Relaxed structures from a DFT study of vanadium (V, which isn't a vacancy) on Sn's site in SnO2 (P42/mnm)

They can include metastable forms and reference structures, such as a clean host or a free molecule. Learned potentials proposed many of the starting structures, and made any amorphous part.

A periodic cell (O48Sn23V, charge +1), relaxed in r2SCAN:
72
Lattice="9.5187 0 0 0 9.5187 0 0 0 9.6027" pbc="T T T"
V 0.005 0.004 0.007
O 1.471 6.196 -0.001
O 3.323 8.047 0
O 8.144 8.142 -0.001
O 8.643 0.874 1.429
O 0.878 8.643 1.435
O 3.817 0.91 1.593
Sn 2.366 2.366 1.589
Sn 7.138 2.382 1.583
O 0.913 3.818 1.593
O 5.681 3.838 1.597
O 3.838 5.68 1.598
O 8.607 5.7 1.594
Sn 2.382 7.137 1.584
Sn 7.156 7.156 1.587
O 5.702 8.609 1.594
Sn 4.76 -0.001 3.194
O 1.437 1.438 3.182
O 6.254 1.428 3.183
O 3.294 3.292 3.192
O 8.092 3.263 3.183
Sn 0 4.759 3.193
Sn 4.761 4.761 3.199
O 6.229 6.229 3.191
O 1.429 6.252 3.183
O 3.267 8.089 3.183
O 8.083 8.082 3.183
Sn 0.002 9.517 3.184
O 3.841 0.928 4.799
O 8.603 0.917 4.803
Sn 2.381 2.38 4.8
Sn 7.147 2.372 4.8
O 0.929 3.841 4.798
O 5.69 3.832 4.798
O 3.832 5.689 4.8
O 8.591 5.677 4.798
Sn 2.373 7.146 4.8
Sn 7.141 7.14 4.8
O 0.919 8.602 4.803
O 5.679 8.591 4.799
Sn 0.001 0 6.426
Sn 4.759 -0.001 6.405
O 1.44 1.439 6.415
O 6.25 1.431 6.416
O 3.294 3.293 6.406
O 8.09 3.267 6.416
Sn 0.001 4.759 6.404
Sn 4.762 4.761 6.401
O 6.228 6.228 6.408
O 1.43 6.252 6.416
O 3.267 8.089 6.416
O 8.083 8.079 6.415
O 3.817 0.91 8.006
Sn 2.367 2.366 8.008
Sn 7.142 2.377 8.016
O 0.911 3.817 8.006
O 5.682 3.836 8.002
O 3.836 5.682 8.001
O 8.608 5.698 8.005
Sn 2.378 7.142 8.017
Sn 7.158 7.157 8.012
O 5.702 8.609 8.005
O 8.644 0.874 8.162
O 0.878 8.644 8.169
O 1.373 1.375 9.601
O 6.197 1.471 9.602
O 3.283 3.281 9.601
O 8.051 3.32 9.602
Sn 0 4.76 9.601
Sn 4.76 4.761 9.599
O 6.236 6.238 9.6
Sn 4.76 9.517 9.6

A periodic cell (O48Sn23V, charge -1), relaxed in r2SCAN:
72
Lattice="9.5187 0 0 0 9.5187 0 0 0 9.6027" pbc="T T T"
V 0.007 -0.001 0.004
O 1.398 1.394 0
O 1.469 6.192 0.002
O 3.329 8.05 0.001
O 8.124 8.119 0
O 8.624 0.894 1.516
O 0.898 8.623 1.512
O 3.826 0.914 1.597
Sn 2.358 2.355 1.589
Sn 7.168 2.351 1.586
O 0.916 3.823 1.595
O 5.695 3.825 1.591
O 3.825 5.693 1.592
O 8.604 5.692 1.597
Sn 2.354 7.166 1.589
Sn 7.165 7.163 1.587
O 5.697 8.605 1.595
Sn 0.001 0 3.177
O 6.229 1.441 3.191
O 1.464 1.461 3.207
O 3.307 3.305 3.184
O 8.08 3.289 3.191
Sn 0.002 4.758 3.198
Sn 4.761 4.76 3.188
O 1.442 6.228 3.193
O 6.214 6.215 3.184
O 3.292 8.077 3.193
O 8.059 8.056 3.206
Sn 4.761 9.518 3.198
O 3.852 0.936 4.799
O 8.593 0.926 4.802
Sn 2.398 2.395 4.8
Sn 7.148 2.372 4.799
O 5.689 3.832 4.798
O 0.939 3.85 4.799
O 3.831 5.689 4.8
O 8.583 5.667 4.799
Sn 2.37 7.149 4.801
Sn 7.125 7.122 4.8
O 0.925 8.596 4.803
O 5.67 8.582 4.799
Sn 4.761 0 6.401
Sn 9.515 0.005 6.428
O 6.225 1.444 6.406
O 1.461 1.462 6.394
O 3.307 3.304 6.415
O 8.077 3.293 6.406
Sn 0.001 4.759 6.401
Sn 4.76 4.761 6.411
O 1.441 6.228 6.408
O 6.216 6.215 6.417
O 3.292 8.078 6.408
O 8.059 8.058 6.394
O 3.823 0.913 8.004
Sn 2.356 2.355 8.011
Sn 7.168 2.352 8.01
O 0.916 3.824 8.003
O 5.695 3.825 8.006
O 3.825 5.693 8.008
O 8.606 5.694 8.004
Sn 2.352 7.168 8.013
Sn 7.166 7.164 8.013
O 5.696 8.604 8.003
O 8.619 0.9 8.079
O 0.894 8.626 8.083
Sn 4.761 0 9.601
O 6.191 1.47 9.599
O 3.287 3.285 9.601
O 8.05 3.327 9.599
Sn 0.001 4.759 9.601
Sn 4.761 4.759 9.6
O 6.233 6.232 9.601

A periodic cell (O48Sn23V, charge -1, atomic moments summing to 1.9 μB), relaxed in r2SCAN:
72
Lattice="9.5187 0 0 0 9.5187 0 0 0 9.6027" pbc="T T T"
O 3.832 0.916 1.601
O 8.599 0.914 1.588
Sn 2.357 2.355 1.587
Sn 7.165 2.355 1.597
O 0.917 3.83 1.601
O 5.692 3.827 1.597
O 3.828 5.691 1.597
O 8.604 5.687 1.602
Sn 2.357 7.164 1.596
Sn 7.165 7.164 1.586
O 0.921 8.602 1.589
O 5.689 8.603 1.601
Sn 4.761 0 3.2
O 1.461 1.462 3.212
O 6.21 1.457 3.204
O 3.304 3.303 3.188
O 8.065 3.308 3.203
Sn 0.002 4.76 3.201
Sn 4.761 4.76 3.189
O 1.457 6.21 3.204
O 6.217 6.216 3.188
O 3.31 8.063 3.204
O 8.059 8.057 3.212
Sn 0.001 9.518 3.175
O 3.844 0.931 4.8
O 8.595 0.924 4.8
Sn 2.394 2.393 4.8
Sn 7.146 2.374 4.8
O 0.932 3.843 4.8
O 5.685 3.836 4.8
O 3.837 5.683 4.8
O 8.589 5.675 4.8
Sn 2.375 7.145 4.8
Sn 7.127 7.126 4.8
O 0.926 8.595 4.8
O 5.676 8.588 4.8
Sn 0 0 6.424
Sn 4.761 0 6.399
O 1.462 1.461 6.388
O 6.21 1.456 6.396
O 3.304 3.303 6.412
O 8.064 3.309 6.396
Sn 0.001 4.76 6.399
Sn 4.761 4.76 6.41
O 1.457 6.21 6.396
O 6.217 6.216 6.412
O 3.309 8.064 6.396
O 8.058 8.058 6.387
O 3.831 0.915 7.999
O 8.602 0.919 8.01
Sn 2.356 2.356 8.013
Sn 7.165 2.356 8.003
O 0.917 3.831 7.999
O 5.692 3.828 8.002
O 3.828 5.691 8.002
O 8.604 5.687 7.998
Sn 2.356 7.164 8.003
Sn 7.165 7.164 8.014
O 0.915 8.599 8.011
O 5.689 8.604 7.998
V 0.003 0.002 9.601
Sn 4.761 0 9.601
O 1.429 1.429 9.601
O 6.193 1.471 9.601
O 3.298 3.297 9.601
O 8.05 3.326 9.602
Sn 0.001 4.76 9.602
Sn 4.761 4.76 9.601
O 1.472 6.193 9.602
O 6.221 6.221 9.601
O 3.327 8.049 9.6
O 8.088 8.087 9.601

A periodic cell (O48Sn23V, atomic moments summing to 0.9 μB), relaxed in r2SCAN:
72
Lattice="9.5187 0 0 0 9.5187 0 0 0 9.6027" pbc="T T T"
V 0.002 0.001 0
O 8.628 0.891 1.512
O 0.893 8.627 1.513
O 3.821 0.912 1.597
Sn 2.354 2.353 1.591
Sn 7.161 2.358 1.586
O 0.913 3.821 1.597
O 5.69 3.829 1.595
O 3.83 5.689 1.595
O 8.607 5.698 1.597
Sn 2.36 7.16 1.586
Sn 7.167 7.166 1.59
O 5.699 8.607 1.597
Sn 0.001 0 3.173
Sn 4.76 0 3.199
O 6.233 1.441 3.192
O 1.452 1.452 3.204
O 3.3 3.299 3.186
O 8.079 3.286 3.192
Sn 0.001 4.759 3.199
Sn 4.761 4.759 3.193
O 1.442 6.232 3.192
O 6.221 6.22 3.186
O 3.288 8.078 3.192
O 8.068 8.067 3.204
O 3.846 0.934 4.8
O 8.601 0.919 4.8
Sn 2.389 2.388 4.799
Sn 7.148 2.372 4.8
O 0.935 3.846 4.8
O 5.689 3.832 4.8
O 3.833 5.687 4.799
O 8.585 5.673 4.8
Sn 2.373 7.147 4.8
Sn 7.132 7.13 4.8
O 0.92 8.6 4.8
O 5.674 8.585 4.8
Sn 0.001 0 6.428
Sn 4.76 0 6.401
O 6.232 1.442 6.408
O 1.453 1.452 6.395
O 3.3 3.299 6.413
O 8.078 3.287 6.407
Sn 0.001 4.76 6.401
Sn 4.761 4.76 6.406
O 1.442 6.233 6.408
O 6.221 6.22 6.414
O 3.288 8.078 6.407
O 8.068 8.067 6.395
O 3.821 0.911 8.003
Sn 2.354 2.353 8.009
Sn 7.161 2.358 8.014
O 0.913 3.82 8.003
O 5.69 3.829 8.004
O 3.83 5.689 8.004
O 8.608 5.698 8.003
Sn 2.359 7.161 8.014
Sn 7.167 7.166 8.009
O 5.699 8.607 8.002
O 8.627 0.892 8.087
O 0.893 8.627 8.087
Sn 4.76 0 9.601
O 1.385 1.384 9.601
O 6.194 1.468 9.601
O 3.282 3.281 9.601
O 8.053 3.325 9.601
Sn 0.001 4.76 9.601
Sn 4.761 4.76 9.601
O 1.468 6.194 9.601
O 6.238 6.237 9.601
O 3.326 8.051 9.601
O 8.135 8.134 9.601

A periodic cell (O96Sn47V, charge +1), relaxed in r2SCAN:
144
Lattice="-9.5187 -9.5187 0 9.5187 -9.5187 0 0 -9.5187 9.6027" pbc="T T T"
V 0.003 -19.034 0.005
O -1.464 -15.718 0.001
Sn -0.001 -14.269 0
O -3.303 -12.822 0
O 1.457 -12.824 0
O -6.198 -10.984 0.001
O -1.455 -10.974 0
O 3.305 -10.976 0
Sn -4.75 -9.52 0
Sn 0 -9.519 0.001
Sn 4.751 -9.518 0
O -8.144 -8.143 0.001
O -3.305 -8.062 0
O 1.455 -8.063 0.001
O 6.199 -8.053 0.001
O -6.236 -6.236 0
O -1.457 -6.214 0
O 3.304 -6.215 0
Sn -4.759 -4.759 0
Sn 0.001 -4.768 0
Sn 4.759 -4.759 -0.001
O -3.284 -3.284 0
O 1.465 -3.32 0.001
O -1.376 -1.377 0
O -0.88 -18.159 1.432
O -8.638 -10.399 1.434
Sn -2.385 -16.653 1.584
Sn 2.367 -16.671 1.593
O -3.834 -15.202 1.603
O 0.917 -15.221 1.591
O -5.684 -13.354 1.603
O -0.922 -13.355 1.605
O 3.836 -13.355 1.597
Sn -7.134 -11.903 1.585
Sn -2.379 -11.898 1.602
Sn 2.377 -11.896 1.602
Sn 7.154 -11.884 1.591
O -3.835 -10.441 1.605
O 0.923 -10.442 1.609
O 5.701 -10.435 1.591
O -5.702 -8.603 1.591
O -0.923 -8.596 1.609
O 3.836 -8.596 1.605
Sn -2.377 -7.142 1.602
Sn 2.379 -7.14 1.602
O -3.836 -5.683 1.597
O 0.923 -5.683 1.605
O -0.916 -3.818 1.591
O -1.437 -20.474 3.177
Sn 0.001 -19.038 3.17
O -3.272 -17.607 3.18
O 1.437 -17.599 3.177
O -1.43 -15.767 3.18
O -6.214 -15.734 3.203
O 3.295 -15.743 3.193
Sn -4.759 -14.278 3.201
Sn 0.005 -14.281 3.199
Sn 4.76 -14.278 3.2
O -8.088 -12.791 3.181
O -3.303 -12.822 3.204
O 1.456 -12.824 3.206
O 6.225 -12.812 3.192
O -1.454 -10.973 3.21
O 3.305 -10.975 3.206
O -6.247 -10.949 3.181
Sn -4.762 -9.514 3.199
Sn 0 -9.519 3.216
Sn 4.762 -9.524 3.199
O -3.305 -8.062 3.206
O 1.455 -8.064 3.21
O -1.456 -6.214 3.205
Sn -0.005 -4.757 3.199
O 0.923 -19.96 4.773
O -5.682 -18.111 4.801
O -0.922 -18.116 4.772
O 3.834 -18.113 4.802
Sn -7.139 -16.658 4.804
Sn -2.376 -16.661 4.795
Sn 2.379 -16.658 4.799
O -8.593 -15.202 4.801
O -3.832 -15.205 4.8
O 0.926 -15.203 4.802
O 5.687 -15.205 4.803
O -5.686 -13.351 4.8
O -0.926 -13.355 4.801
O 3.833 -13.351 4.803
O 8.593 -13.354 4.802
Sn -7.142 -11.896 4.795
Sn -2.379 -11.898 4.805
Sn 2.377 -11.895 4.808
Sn 7.139 -11.898 4.799
O -3.835 -10.444 4.801
O 0.923 -10.44 4.832
O 5.684 -10.445 4.802
O -0.922 -8.597 4.832
Sn -2.376 -7.142 4.808
Sn 0.005 -23.799 6.404
O 1.456 -22.342 6.398
O -1.454 -20.492 6.394
O 3.305 -20.494 6.398
Sn -4.761 -19.033 6.404
Sn 0 -19.038 6.389
Sn 4.761 -19.042 6.404
O -3.304 -17.581 6.398
O 1.454 -17.583 6.394
O 6.246 -17.606 6.422
O 8.088 -15.765 6.422
O -6.223 -15.742 6.41
O -1.456 -15.733 6.397
O 3.304 -15.734 6.4
Sn -4.759 -14.278 6.403
Sn -0.004 -14.276 6.404
Sn 4.759 -14.278 6.403
O -3.295 -12.813 6.412
O 1.431 -12.791 6.423
O 6.215 -12.822 6.4
O -1.437 -10.957 6.425
O 3.273 -10.95 6.422
Sn 0 -9.518 6.437
O 1.439 -8.08 6.425
O 0.916 -24.739 8.012
O -0.922 -22.873 7.998
O 3.835 -22.874 8.007
Sn -2.379 -21.416 8.001
Sn 2.377 -21.415 8.001
O -3.835 -19.96 7.998
O 0.923 -19.961 7.995
O 5.701 -19.953 8.012
O -5.702 -18.121 8.012
O -0.923 -18.115 7.995
O 3.835 -18.115 7.998
Sn -7.152 -16.671 8.01
Sn -2.377 -16.66 8.001
Sn 2.379 -16.659 8.001
Sn 7.136 -16.655 8.018
O -3.836 -15.202 8.007
O 0.923 -15.202 7.998
O 5.685 -15.203 8
O 3.834 -13.353 8
O -0.916 -13.337 8.012
Sn -2.364 -11.883 8.011
Sn 2.382 -11.9 8.019
O 8.639 -18.156 8.165
O 0.881 -10.398 8.167

A periodic cell (O96Sn47V, atomic moments summing to 0.9 μB), relaxed in r2SCAN:
144
Lattice="-9.5187 -9.5187 0 9.5187 -9.5187 0 0 -9.5187 9.6027" pbc="T T T"
O -1.466 -15.714 0
Sn -0.005 -14.274 0
O -3.302 -12.82 0
O 1.453 -12.822 0
O -6.196 -10.985 0
O -1.454 -10.973 0
O 3.304 -10.973 0
V -9.518 -9.518 0.001
Sn -4.755 -9.524 0
Sn 0 -9.519 0
Sn 4.755 -9.514 0
O -8.136 -8.136 0
O -3.304 -8.065 0
O 1.454 -8.065 0
O 6.195 -8.053 0
O -6.234 -6.234 0
O -1.454 -6.215 0
O 3.301 -6.218 0
Sn -4.759 -4.759 0
Sn 0.005 -4.764 0
Sn 4.759 -4.759 0
O -3.285 -3.285 0
O 1.466 -3.323 0
O -1.383 -1.383 0
O -0.896 -18.143 1.511
O -8.624 -10.414 1.511
Sn -2.363 -16.675 1.589
Sn 2.358 -16.68 1.59
O -3.83 -15.208 1.602
O 0.918 -15.213 1.593
O 3.835 -13.354 1.596
O -5.689 -13.348 1.602
O -0.92 -13.349 1.605
Sn -7.156 -11.881 1.589
Sn -2.378 -11.896 1.603
Sn 2.377 -11.896 1.601
Sn 7.162 -11.876 1.59
O -3.83 -10.439 1.604
O 0.923 -10.442 1.607
O 5.694 -10.436 1.593
O -5.695 -8.601 1.593
O -0.923 -8.596 1.607
O 3.829 -8.599 1.605
Sn -2.377 -7.142 1.601
Sn 2.377 -7.141 1.603
O -3.835 -5.684 1.596
O 0.92 -5.689 1.604
O -0.918 -3.825 1.593
O -1.451 -20.489 3.195
Sn 0 -19.037 3.157
O -3.29 -17.596 3.192
O 1.451 -17.586 3.195
O -6.215 -15.734 3.202
O -1.442 -15.748 3.192
O 3.3 -15.738 3.188
Sn -4.76 -14.278 3.195
Sn 0.002 -14.281 3.2
Sn 4.759 -14.278 3.201
O -8.077 -12.808 3.192
O -3.304 -12.823 3.202
O 1.456 -12.824 3.203
O 6.219 -12.818 3.188
O -6.23 -10.96 3.192
O -1.455 -10.974 3.208
O 3.305 -10.975 3.203
Sn -4.763 -9.517 3.2
Sn 0 -9.519 3.218
Sn 4.762 -9.521 3.2
O -3.306 -8.063 3.203
O 1.455 -8.064 3.208
O -1.456 -6.213 3.203
Sn -0.002 -4.756 3.2
Sn 2.376 -21.414 4.796
O 0.922 -19.96 4.779
O -5.681 -18.11 4.8
O -0.923 -18.115 4.779
O 3.838 -18.11 4.803
Sn -7.137 -16.655 4.806
Sn -2.376 -16.661 4.796
Sn 2.382 -16.655 4.796
O -8.591 -15.199 4.8
O -3.833 -15.204 4.8
O 0.928 -15.199 4.802
O 5.686 -15.204 4.803
O -5.686 -13.352 4.8
O -0.928 -13.357 4.8
O 3.833 -13.352 4.803
O 8.591 -13.357 4.803
Sn -2.382 -11.901 4.806
Sn 2.376 -11.895 4.807
Sn 7.136 -11.901 4.796
O -3.838 -10.446 4.8
O 0.922 -10.441 4.824
O 5.68 -10.447 4.802
O -0.922 -8.597 4.824
Sn -2.376 -7.143 4.807
Sn 0.002 -23.8 6.403
O 1.456 -22.343 6.4
O -1.455 -20.492 6.395
O 3.305 -20.494 6.4
Sn -4.763 -19.035 6.403
Sn 0 -19.037 6.385
Sn 4.762 -19.04 6.403
O -3.306 -17.582 6.4
O 1.455 -17.582 6.395
O 6.229 -17.596 6.41
O -6.219 -15.738 6.415
O -1.456 -15.732 6.4
O 3.304 -15.734 6.401
O 8.077 -15.748 6.41
Sn -4.759 -14.278 6.402
Sn -0.002 -14.275 6.403
Sn 4.759 -14.278 6.408
O -3.3 -12.818 6.415
O 1.441 -12.808 6.41
O 6.215 -12.822 6.401
O -1.451 -10.97 6.408
O 3.289 -10.961 6.41
Sn 0 -9.519 6.446
O 1.451 -8.067 6.408
O 0.918 -24.732 8.009
O -0.92 -22.867 7.998
O 3.834 -22.873 8.007
Sn -2.378 -21.415 8
Sn 2.377 -21.415 8.001
O -3.83 -19.957 7.998
O 0.923 -19.96 7.996
O 5.694 -19.955 8.009
O -5.695 -18.12 8.009
O -0.923 -18.115 7.996
O 3.829 -18.118 7.998
Sn -7.161 -16.68 8.013
Sn -2.377 -16.66 8.001
Sn 2.377 -16.66 8
Sn 7.156 -16.675 8.014
O -3.835 -15.203 8.007
O 0.92 -15.208 7.998
O 5.689 -15.208 8.001
O -0.918 -13.343 8.009
O 3.829 -13.348 8.001
Sn -2.357 -11.876 8.013
Sn 2.363 -11.881 8.014
O 8.624 -18.142 8.092
O 0.896 -10.413 8.092

A periodic cell (O48Sn23V, charge +1), relaxed in HSE06:
72
Lattice="9.5187 0 0 0 9.5187 0 0 0 9.6027" pbc="T T T"
V 0.005 0.005 0.005
O 1.371 1.372 -0.001
O 1.472 6.199 -0.001
O 8.65 0.869 1.421
O 0.871 8.649 1.426
O 3.82 0.909 1.594
Sn 2.364 2.363 1.595
Sn 7.135 2.384 1.581
O 0.911 3.821 1.594
O 5.679 3.841 1.597
O 3.841 5.677 1.597
O 8.61 5.697 1.594
Sn 2.384 7.135 1.581
Sn 7.16 7.158 1.593
O 5.699 8.609 1.594
Sn 0.002 -0.001 3.185
Sn 4.76 0 3.195
O 1.436 1.437 3.185
O 6.254 1.433 3.181
O 3.292 3.29 3.194
O 8.087 3.264 3.18
Sn 0.001 4.759 3.196
Sn 4.761 4.76 3.198
O 6.23 6.23 3.193
O 1.434 6.253 3.181
O 3.267 8.084 3.182
O 8.084 8.083 3.186
O 3.843 0.926 4.799
O 8.603 0.916 4.801
Sn 2.38 2.379 4.8
Sn 7.146 2.373 4.8
O 0.927 3.842 4.8
O 5.688 3.834 4.799
O 3.834 5.686 4.8
O 8.593 5.676 4.8
Sn 2.374 7.145 4.801
Sn 7.141 7.14 4.8
O 0.918 8.603 4.802
O 5.677 8.593 4.799
Sn 0.001 0.001 6.423
Sn 4.76 0 6.404
O 1.44 1.438 6.413
O 6.252 1.435 6.417
O 3.292 3.291 6.405
O 8.085 3.267 6.417
Sn 0 4.759 6.404
Sn 4.761 4.76 6.402
O 6.229 6.229 6.406
O 1.434 6.252 6.418
O 3.267 8.085 6.418
O 8.084 8.081 6.413
O 3.82 0.909 8.006
Sn 2.363 2.362 8.004
Sn 7.139 2.38 8.018
O 0.911 3.819 8.005
O 5.679 3.84 8.004
O 3.84 5.678 8.003
O 8.609 5.697 8.005
Sn 2.381 7.138 8.018
Sn 7.16 7.159 8.005
O 5.699 8.61 8.005
O 8.649 0.87 8.169
O 0.872 8.648 8.174
Sn 4.76 0 9.601
O 6.2 1.472 9.601
O 3.275 3.274 9.601
O 8.049 3.318 9.602
Sn 0.001 4.759 9.6
Sn 4.76 4.76 9.6
O 6.244 6.245 9.601
O 3.321 8.046 9.601
O 8.147 8.145 9.601

A periodic cell (O48Sn23V, net moment 1 μB), relaxed in HSE06:
72
Lattice="9.5187 0 0 0 9.5187 0 0 0 9.6027" pbc="T T T"
V 0.002 0.001 -0.001
O 8.631 0.888 1.513
O 0.889 8.63 1.514
O 3.822 0.909 1.595
Sn 2.357 2.356 1.591
Sn 7.159 2.361 1.588
O 0.911 3.822 1.595
O 5.686 3.833 1.593
O 3.834 5.685 1.593
O 8.61 5.697 1.595
Sn 2.362 7.158 1.588
Sn 7.164 7.164 1.59
O 5.698 8.61 1.595
Sn 0.001 0 3.175
Sn 4.76 0 3.196
O 6.234 1.445 3.192
O 1.454 1.454 3.2
O 3.297 3.295 3.189
O 8.075 3.285 3.192
Sn 0.001 4.759 3.196
Sn 4.76 4.759 3.189
O 1.446 6.234 3.192
O 6.224 6.224 3.189
O 3.286 8.074 3.192
O 8.066 8.066 3.2
O 3.847 0.928 4.8
O 8.601 0.918 4.8
Sn 2.386 2.385 4.8
Sn 7.145 2.375 4.8
O 0.929 3.847 4.8
O 5.683 3.838 4.8
O 3.838 5.681 4.8
O 8.591 5.672 4.8
Sn 2.376 7.144 4.8
Sn 7.134 7.134 4.8
O 0.919 8.601 4.8
O 5.673 8.591 4.8
Sn 0.001 0 6.425
Sn 4.76 0 6.404
O 6.234 1.445 6.407
O 1.454 1.453 6.399
O 3.297 3.295 6.41
O 8.075 3.286 6.407
Sn 0.001 4.759 6.404
Sn 4.76 4.759 6.411
O 1.445 6.234 6.407
O 6.224 6.224 6.411
O 3.286 8.074 6.407
O 8.067 8.065 6.399
O 3.822 0.909 8.004
Sn 2.357 2.356 8.009
Sn 7.159 2.361 8.011
O 0.91 3.822 8.005
O 5.686 3.833 8.007
O 3.834 5.685 8.007
O 8.61 5.696 8.004
Sn 2.362 7.158 8.011
Sn 7.165 7.164 8.009
O 5.698 8.61 8.005
O 8.631 0.889 8.086
O 0.89 8.63 8.087
Sn 4.76 0 9.601
O 1.381 1.381 9.601
O 6.203 1.467 9.601
O 3.278 3.277 9.601
O 8.053 3.317 9.601
Sn 0.001 4.759 9.601
Sn 4.76 4.76 9.601
O 1.468 6.202 9.601
O 6.242 6.242 9.601
O 3.318 8.051 9.601
O 8.139 8.137 9.601

A periodic cell (O48Sn23V, charge -1, net moment 2 μB), relaxed in HSE06:
72
Lattice="9.5187 0 0 0 9.5187 0 0 0 9.6027" pbc="T T T"
O 3.834 0.915 1.6
O 8.603 0.915 1.584
Sn 2.352 2.35 1.58
Sn 7.168 2.352 1.593
O 0.916 3.833 1.6
O 5.69 3.83 1.598
O 3.831 5.689 1.598
O 8.605 5.685 1.6
Sn 2.353 7.167 1.593
Sn 7.169 7.168 1.58
O 0.918 8.603 1.585
O 5.686 8.604 1.6
Sn 0.001 0 3.163
Sn 4.76 0 3.197
O 1.464 1.464 3.209
O 6.213 1.461 3.203
O 3.299 3.297 3.186
O 8.06 3.306 3.203
Sn 0.001 4.759 3.197
Sn 4.76 4.759 3.191
O 1.461 6.212 3.203
O 6.222 6.221 3.185
O 3.308 8.058 3.203
O 8.057 8.055 3.209
O 3.844 0.925 4.8
O 8.604 0.915 4.8
Sn 2.387 2.386 4.8
Sn 7.148 2.372 4.8
O 0.926 3.844 4.8
O 5.682 3.838 4.8
O 3.839 5.681 4.8
O 8.594 5.675 4.8
Sn 2.373 7.147 4.8
Sn 7.133 7.133 4.8
O 0.917 8.603 4.8
O 5.676 8.594 4.8
Sn 0.001 0 6.437
Sn 4.76 0 6.402
O 1.464 1.463 6.391
O 6.213 1.461 6.397
O 3.299 3.298 6.414
O 8.059 3.307 6.397
Sn 0.001 4.759 6.402
Sn 4.76 4.759 6.409
O 1.461 6.212 6.397
O 6.222 6.221 6.414
O 3.308 8.059 6.397
O 8.057 8.056 6.39
O 3.834 0.915 7.999
O 8.603 0.917 8.014
Sn 2.351 2.351 8.019
Sn 7.168 2.352 8.006
O 0.916 3.833 8
O 5.69 3.83 8.002
O 3.83 5.689 8.002
O 8.605 5.685 8
Sn 2.353 7.168 8.006
Sn 7.17 7.168 8.019
O 0.916 8.602 8.016
O 5.687 8.604 8
V 0.003 0.002 9.601
Sn 4.76 0 9.601
O 1.431 1.43 9.601
O 6.198 1.469 9.601
O 3.298 3.297 9.601
O 8.051 3.321 9.601
Sn 0.001 4.759 9.601
Sn 4.76 4.759 9.601
O 1.47 6.197 9.601
O 6.222 6.221 9.601
O 3.322 8.05 9.601
O 8.089 8.088 9.601

A periodic cell (O48Sn23V, charge +1), relaxed in DD-RSH-CAM:
72
Lattice="9.5187 0 0 0 9.5187 0 0 0 9.6027" pbc="T T T"
V 0.005 0.005 0.005
O 1.367 1.367 -0.001
O 1.473 6.202 -0.001
O 8.656 0.863 1.416
O 0.865 8.655 1.421
O 3.822 0.908 1.594
Sn 2.361 2.361 1.599
Sn 7.133 2.385 1.578
O 0.909 3.823 1.594
O 5.676 3.845 1.595
O 3.845 5.674 1.596
O 8.612 5.695 1.594
Sn 2.386 7.133 1.579
Sn 7.162 7.16 1.597
O 5.697 8.611 1.594
Sn 0.002 -0.001 3.187
Sn 4.76 0 3.195
O 1.437 1.438 3.187
O 6.255 1.438 3.179
O 3.289 3.288 3.196
O 8.082 3.263 3.179
Sn 0.001 4.759 3.196
Sn 4.761 4.76 3.198
O 6.232 6.232 3.194
O 1.439 6.255 3.18
O 3.265 8.079 3.18
O 8.083 8.082 3.188
O 3.844 0.922 4.799
O 8.604 0.915 4.801
Sn 2.379 2.378 4.8
Sn 7.146 2.373 4.8
O 0.924 3.844 4.8
O 5.685 3.836 4.799
O 3.837 5.684 4.799
O 8.596 5.674 4.8
Sn 2.375 7.144 4.801
Sn 7.142 7.141 4.8
O 0.917 8.604 4.802
O 5.676 8.596 4.799
Sn 0.001 0.002 6.421
Sn 4.76 0 6.404
O 1.44 1.438 6.412
O 6.253 1.44 6.419
O 3.29 3.288 6.404
O 8.08 3.265 6.419
Sn 0 4.759 6.405
Sn 4.761 4.76 6.402
O 6.231 6.231 6.405
O 1.439 6.253 6.419
O 3.266 8.08 6.42
O 8.083 8.08 6.411
O 3.822 0.907 8.006
Sn 2.361 2.36 8
Sn 7.137 2.383 8.02
O 0.909 3.821 8.005
O 5.676 3.844 8.005
O 3.844 5.675 8.004
O 8.611 5.695 8.006
Sn 2.383 7.136 8.02
Sn 7.161 7.161 8.002
O 5.697 8.612 8.006
O 8.654 0.864 8.174
O 0.866 8.654 8.178
Sn 4.76 0 9.602
O 6.203 1.473 9.601
O 3.268 3.266 9.601
O 8.047 3.315 9.602
Sn 0.001 4.759 9.6
Sn 4.76 4.76 9.6
O 6.251 6.252 9.601
O 3.318 8.045 9.601
O 8.15 8.148 9.601

A periodic cell (O48Sn23V, net moment 1 μB), relaxed in DD-RSH-CAM:
72
Lattice="9.5187 0 0 0 9.5187 0 0 0 9.6027" pbc="T T T"
V 0.002 0.001 -0.001
O 8.633 0.887 1.514
O 0.888 8.632 1.515
O 3.825 0.908 1.595
Sn 2.356 2.355 1.593
Sn 7.158 2.362 1.588
O 0.909 3.825 1.595
O 5.683 3.837 1.593
O 3.837 5.682 1.592
O 8.612 5.694 1.595
Sn 2.363 7.157 1.588
Sn 7.165 7.164 1.592
O 5.695 8.611 1.595
Sn 0.001 0 3.175
Sn 4.76 0 3.195
O 6.236 1.448 3.192
O 1.455 1.455 3.2
O 3.294 3.293 3.191
O 8.072 3.283 3.192
Sn 0.001 4.759 3.195
Sn 4.76 4.76 3.189
O 1.449 6.235 3.192
O 6.227 6.226 3.191
O 3.284 8.07 3.192
O 8.065 8.064 3.2
O 3.849 0.924 4.8
O 8.603 0.916 4.8
Sn 2.384 2.384 4.8
Sn 7.145 2.375 4.8
O 0.925 3.848 4.8
O 5.68 3.84 4.8
O 3.841 5.679 4.8
O 8.595 5.67 4.8
Sn 2.376 7.144 4.8
Sn 7.136 7.135 4.8
O 0.917 8.602 4.8
O 5.672 8.594 4.8
Sn 0.001 0 6.425
Sn 4.76 0 6.404
O 6.236 1.448 6.407
O 1.455 1.454 6.4
O 3.294 3.293 6.408
O 8.072 3.284 6.407
Sn 0.001 4.759 6.404
Sn 4.76 4.759 6.411
O 1.449 6.235 6.407
O 6.227 6.226 6.409
O 3.285 8.07 6.407
O 8.066 8.064 6.4
O 3.825 0.907 8.004
Sn 2.356 2.355 8.007
Sn 7.158 2.362 8.011
O 0.908 3.824 8.005
O 5.683 3.837 8.008
O 3.837 5.682 8.007
O 8.612 5.694 8.004
Sn 2.363 7.157 8.011
Sn 7.165 7.164 8.008
O 5.695 8.611 8.005
O 8.632 0.887 8.084
O 0.888 8.632 8.085
Sn 4.76 0 9.601
O 1.382 1.381 9.601
O 6.207 1.468 9.601
O 3.272 3.271 9.601
O 8.052 3.312 9.601
Sn 0.001 4.759 9.601
Sn 4.76 4.759 9.601
O 1.468 6.206 9.601
O 6.248 6.247 9.601
O 3.313 8.051 9.601
O 8.138 8.137 9.601
